Relaxed structures: MoS2

A uniaxial stress strained MoS2 along [1-100]. Positive strain is tensile. The atoms and the rest of the lattice relaxed, so that the only stress is the imposed one.

MoS2 (R3m), relaxed in LDA+SOC (our DFT code):
{"group": "R3m", "cell": {"a": 3.126, "c": 17.974}, "sites": [["Mo", "3a", 0, 0, 0], ["S", "3a", 0, 0, 0.5803], ["S", "3a", 0, 0, 0.753]]}

MoS2 (R3m), -2% uniaxial strain along [1-100], relaxed in HSE06+D3 (VASP) (doubtful: two programs disagree under rVV10):
{"group": "Cm", "cell": {"a": 5.323, "b": 3.152, "c": 6.497, "beta": 106.3}, "sites": [["Mo", "2a", 0.001, 0, 0], ["S", "2a", 0.0808, 0.5, 0.7507], ["S", "2a", 0.2515, 0.5, 0.2492]]}

MoS2 (R3m), -2% uniaxial strain along [1-100], relaxed in rVV10 (VASP) (doubtful: two programs disagree under rVV10):
{"group": "Cm", "cell": {"a": 5.464, "b": 3.237, "c": 6.46, "beta": 106.79}, "sites": [["Mo", "2a", 0.001, 0, 0], ["S", "2a", 0.0787, 0.5, 0.7439], ["S", "2a", 0.2536, 0.5, 0.2559]]}

MoS2 (R3m), -2% uniaxial strain along [1-100], relaxed in r2SCAN+D3(BJ) (our DFT code) (doubtful: two programs disagree under rVV10):
{"group": "Cm", "cell": {"a": 5.383, "b": 3.189, "c": 6.439, "beta": 106.61}, "sites": [["Mo", "2a", 0.001, 0, 0], ["S", "2a", 0.0797, 0.5, 0.7471], ["S", "2a", 0.2526, 0.5, 0.2528]]}

MoS2 (R3m), -2% uniaxial strain along [1-100], relaxed in LDA+SOC (our DFT code):
{"group": "Cm", "cell": {"a": 5.307, "b": 3.142, "c": 6.288, "beta": 106.74}, "sites": [["Mo", "2a", 0.0011, 0, 0], ["S", "2a", 0.0777, 0.5, 0.7408], ["S", "2a", 0.2545, 0.5, 0.259]]}

MoS2 (R3m), -2% uniaxial strain along [1-100], relaxed in LDA (CP2K):
{"group": "Cm", "cell": {"a": 5.323, "b": 3.153, "c": 6.228, "beta": 106.96}, "sites": [["Mo", "2a", 0.0012, 0, 0.0001], ["S", "2a", 0.0766, 0.5, 0.7377], ["S", "2a", 0.2555, 0.5, 0.2621]]}

MoS2 (R3m), -1% uniaxial strain along [1-100], relaxed in HSE06+D3 (VASP):
{"group": "Cm", "cell": {"a": 5.377, "b": 3.144, "c": 6.484, "beta": 106.23}, "sites": [["Mo", "2a", 0.0005, 0, 0], ["S", "2a", 0.0825, 0.5, 0.7509], ["S", "2a", 0.2504, 0.5, 0.249]]}

MoS2 (R3m), -1% uniaxial strain along [1-100], relaxed in rVV10 (VASP):
{"group": "Cm", "cell": {"a": 5.52, "b": 3.228, "c": 6.446, "beta": 106.77}, "sites": [["Mo", "2a", 0.4995, 0.5, 0], ["S", "2a", 0.2474, 0, 0.7441], ["S", "2a", 0.4198, 0, 0.256]]}

MoS2 (R3m), -1% uniaxial strain along [1-100], relaxed in r2SCAN+D3(BJ) (our DFT code):
{"group": "Cm", "cell": {"a": 5.438, "b": 3.18, "c": 6.426, "beta": 106.57}, "sites": [["Mo", "2a", 0.4995, 0.5, 0], ["S", "2a", 0.2484, 0, 0.7474], ["S", "2a", 0.4188, 0, 0.2528]]}

MoS2 (R3m), -1% uniaxial strain along [1-100], relaxed in LDA+SOC (our DFT code):
{"group": "Cm", "cell": {"a": 5.361, "b": 3.134, "c": 6.273, "beta": 106.74}, "sites": [["Mo", "2a", 0.4995, 0.5, 0], ["S", "2a", 0.2463, 0, 0.741], ["S", "2a", 0.4209, 0, 0.2591]]}

MoS2 (R3m), -1% uniaxial strain along [1-100], relaxed in LDA (CP2K):
{"group": "Cm", "cell": {"a": 5.377, "b": 3.144, "c": 6.215, "beta": 106.96}, "sites": [["Mo", "2a", 0.4994, 0.5, 0.9999], ["S", "2a", 0.2453, 0, 0.738], ["S", "2a", 0.422, 0, 0.2622]]}

MoS2 (R3m), +1% uniaxial strain along [1-100], relaxed in HSE06+D3 (VASP):
{"group": "Cm", "cell": {"a": 5.486, "b": 3.128, "c": 6.46, "beta": 106.28}, "sites": [["Mo", "2a", 0.4996, 0.5, 0], ["S", "2a", 0.0847, 0.5, 0.7512], ["S", "2a", 0.249, 0.5, 0.2487]]}

MoS2 (R3m), +1% uniaxial strain along [1-100], relaxed in rVV10 (VASP):
{"group": "Cm", "cell": {"a": 5.631, "b": 3.211, "c": 6.419, "beta": 106.84}, "sites": [["Mo", "2a", 0.4996, 0.5, 0], ["S", "2a", 0.0824, 0.5, 0.7441], ["S", "2a", 0.2514, 0.5, 0.2558]]}

MoS2 (R3m), +1% uniaxial strain along [1-100], relaxed in r2SCAN+D3(BJ) (our DFT code):
{"group": "Cm", "cell": {"a": 5.547, "b": 3.163, "c": 6.402, "beta": 106.63}, "sites": [["Mo", "2a", 0.4996, 0.5, 0], ["S", "2a", 0.0835, 0.5, 0.7475], ["S", "2a", 0.2502, 0.5, 0.2524]]}

MoS2 (R3m), +1% uniaxial strain along [1-100], relaxed in LDA+SOC (our DFT code):
{"group": "Cm", "cell": {"a": 5.469, "b": 3.119, "c": 6.242, "beta": 106.85}, "sites": [["Mo", "2a", 0.4995, 0.5, 0], ["S", "2a", 0.0812, 0.5, 0.7409], ["S", "2a", 0.2526, 0.5, 0.259]]}

MoS2 (R3m), +1% uniaxial strain along [1-100], relaxed in LDA (CP2K):
{"group": "Cm", "cell": {"a": 5.486, "b": 3.128, "c": 6.186, "beta": 107.03}, "sites": [["Mo", "2a", 0.4995, 0.5, 0.0001], ["S", "2a", 0.0803, 0.5, 0.7379], ["S", "2a", 0.2534, 0.5, 0.2619]]}

MoS2 (R3m), +2% uniaxial strain along [1-100], relaxed in HSE06+D3 (VASP):
{"group": "Cm", "cell": {"a": 5.54, "b": 3.121, "c": 6.449, "beta": 106.35}, "sites": [["Mo", "2a", 0.4992, 0.5, 0], ["S", "2a", 0.0856, 0.5, 0.7513], ["S", "2a", 0.2485, 0.5, 0.2486]]}

MoS2 (R3m), +2% uniaxial strain along [1-100], relaxed in rVV10 (VASP):
{"group": "Cm", "cell": {"a": 5.687, "b": 3.203, "c": 6.406, "beta": 106.91}, "sites": [["Mo", "2a", 0.4992, 0.5, 0], ["S", "2a", 0.0832, 0.5, 0.7441], ["S", "2a", 0.2509, 0.5, 0.2557]]}

MoS2 (R3m), +2% uniaxial strain along [1-100], relaxed in r2SCAN+D3(BJ) (our DFT code):
{"group": "Cm", "cell": {"a": 5.602, "b": 3.156, "c": 6.39, "beta": 106.7}, "sites": [["Mo", "2a", 0.4992, 0.5, 0], ["S", "2a", 0.0843, 0.5, 0.7476], ["S", "2a", 0.2498, 0.5, 0.2523]]}

MoS2 (R3m), +2% uniaxial strain along [1-100], relaxed in LDA+SOC (our DFT code):
{"group": "Cm", "cell": {"a": 5.523, "b": 3.112, "c": 6.228, "beta": 106.93}, "sites": [["Mo", "2a", 0.4991, 0.5, 0], ["S", "2a", 0.082, 0.5, 0.7409], ["S", "2a", 0.2522, 0.5, 0.259]]}

MoS2 (R3m), +2% uniaxial strain along [1-100], relaxed in LDA (CP2K):
{"group": "Cm", "cell": {"a": 5.54, "b": 3.121, "c": 6.172, "beta": 107.1}, "sites": [["Mo", "2a", 0.4991, 0.5, 0.0001], ["S", "2a", 0.0813, 0.5, 0.7379], ["S", "2a", 0.2529, 0.5, 0.2619]]}

MoS2 (R3m), +2% uniaxial strain along [1-100], other dimensions held, relaxed in HSE06+D3 (VASP):
{"group": "Cm", "cell": {"a": 5.54, "b": 3.136, "c": 6.483, "beta": 106.55}, "sites": [["Mo", "2a", 0.0006, 0, 0], ["S", "2a", 0.2506, 0, 0.7527], ["S", "2a", 0.4154, 0, 0.2474]]}

MoS2 (R3m), +2% uniaxial strain along [1-100], other dimensions held, relaxed in rVV10 (VASP):
{"group": "Cm", "cell": {"a": 5.687, "b": 3.219, "c": 6.443, "beta": 107.11}, "sites": [["Mo", "2a", 0.0007, 0, 0], ["S", "2a", 0.2483, 0, 0.7457], ["S", "2a", 0.4177, 0, 0.2544]]}

MoS2 (R3m), +2% uniaxial strain along [1-100], other dimensions held, relaxed in r2SCAN+D3(BJ) (our DFT code):
{"group": "Cm", "cell": {"a": 5.602, "b": 3.171, "c": 6.424, "beta": 106.9}, "sites": [["Mo", "2a", 0.0006, 0, 0], ["S", "2a", 0.2494, 0, 0.749], ["S", "2a", 0.4166, 0, 0.2511]]}

MoS2 (R3m), +2% uniaxial strain along [1-100], other dimensions held, relaxed in LDA+SOC (our DFT code):
{"group": "Cm", "cell": {"a": 5.523, "b": 3.126, "c": 6.268, "beta": 107.08}, "sites": [["Mo", "2a", 0.4992, 0.5, 0], ["S", "2a", 0.0813, 0.5, 0.7426], ["S", "2a", 0.2527, 0.5, 0.2573]]}

MoS2 (R3m), +2% uniaxial strain along [1-100], other dimensions held, relaxed in LDA (CP2K):
{"group": "Cm", "cell": {"a": 5.54, "b": 3.136, "c": 6.21, "beta": 107.3}, "sites": [["Mo", "2a", 0.4993, 0.5, 0.0001], ["S", "2a", 0.0803, 0.5, 0.7395], ["S", "2a", 0.2537, 0.5, 0.2603]]}
